Relaxed structures: Sc3Ga2N5

In Sc3Ga2N5, a fraction x of the Ga atoms was replaced by Al. Every composition used one cell of 20 atoms with 4 of these sites, and the atoms and the lattice relaxed.

Sc3Ga2N5 (I4/mmm), relaxed in r2SCAN:
{"group": "I4/mmm", "cell": {"a": 3.123, "c": 21.95}, "sites": [["Ga", "4e", 0, 0, 0.4005], ["N", "2b", 0, 0, 0.5], ["N", "4e", 0, 0, 0.0993], ["N", "4e", 0, 0, 0.3023], ["Sc", "2a", 0, 0, 0], ["Sc", "4e", 0, 0, 0.1974]]}

Sc6AlGa3N10 (Amm2), relaxed in PBE:
{"group": "Amm2", "cell": {"a": 4.425, "b": 4.425, "c": 22.073}, "sites": [["Al", "2b", 0.5, 0, 0.0994], ["Ga", "2a", 0, 0, 0.4007], ["Ga", "2a", 0, 0, 0.5998], ["Ga", "2b", 0.5, 0, 0.9], ["N", "2a", 0, 0, 0.0995], ["N", "2a", 0, 0, 0.3011], ["N", "2a", 0, 0, 0.4992], ["N", "2a", 0, 0, 0.6988], ["N", "2a", 0, 0, 0.9009], ["N", "2b", 0.5, 0, 0.0056], ["N", "2b", 0.5, 0, 0.1943], ["N", "2b", 0.5, 0, 0.4006], ["N", "2b", 0.5, 0, 0.5995], ["N", "2b", 0.5, 0, 0.8017], ["Sc", "2a", 0, 0, 0.0009], ["Sc", "2a", 0, 0, 0.1968], ["Sc", "2a", 0, 0, 0.8017], ["Sc", "2b", 0.5, 0, 0.3019], ["Sc", "2b", 0.5, 0, 0.5008], ["Sc", "2b", 0.5, 0, 0.6966]]}

Sc3AlGaN5 (Cmcm), relaxed in PBE:
{"group": "Cmcm", "cell": {"a": 4.407, "b": 22.009, "c": 4.407}, "sites": [["Al", "4c", 0, 0.1508, 0.25], ["Ga", "4c", 0, 0.3501, 0.25], ["N", "4c", 0, 0.0552, 0.25], ["N", "4c", 0, 0.1505, 0.75], ["N", "4c", 0, 0.2441, 0.25], ["N", "4c", 0, 0.3492, 0.75], ["N", "4c", 0, 0.4488, 0.25], ["Sc", "4c", 0, 0.0527, 0.75], ["Sc", "4c", 0, 0.25, 0.75], ["Sc", "4c", 0, 0.4473, 0.75]]}

Sc6Al3GaN10 (Amm2), relaxed in PBE:
{"group": "Amm2", "cell": {"a": 4.396, "b": 4.397, "c": 21.868}, "sites": [["Al", "2a", 0, 0, 0.5992], ["Al", "2b", 0.5, 0, 0.0993], ["Al", "2b", 0.5, 0, 0.9013], ["Ga", "2a", 0, 0, 0.4008], ["N", "2a", 0, 0, 0.0991], ["N", "2a", 0, 0, 0.3007], ["N", "2a", 0, 0, 0.5049], ["N", "2a", 0, 0, 0.6952], ["N", "2a", 0, 0, 0.901], ["N", "2b", 0.5, 0, 0.1947], ["N", "2b", 0.5, 0, 0.4011], ["N", "2b", 0.5, 0, 0.5993], ["N", "2b", 0.5, 0, 0.8055], ["N", "2b", 0.5, 0, 0.9992], ["Sc", "2a", 0, 0, 0.0007], ["Sc", "2a", 0, 0, 0.1966], ["Sc", "2a", 0, 0, 0.8021], ["Sc", "2b", 0.5, 0, 0.3023], ["Sc", "2b", 0.5, 0, 0.5007], ["Sc", "2b", 0.5, 0, 0.6964]]}

Sc3Al2N5 (I4/mmm), relaxed in r2SCAN:
{"group": "I4/mmm", "cell": {"a": 3.087, "c": 21.615}, "sites": [["Al", "4e", 0, 0, 0.4014], ["N", "2b", 0, 0, 0.5], ["N", "4e", 0, 0, 0.0989], ["N", "4e", 0, 0, 0.3051], ["Sc", "2a", 0, 0, 0], ["Sc", "4e", 0, 0, 0.197]]}
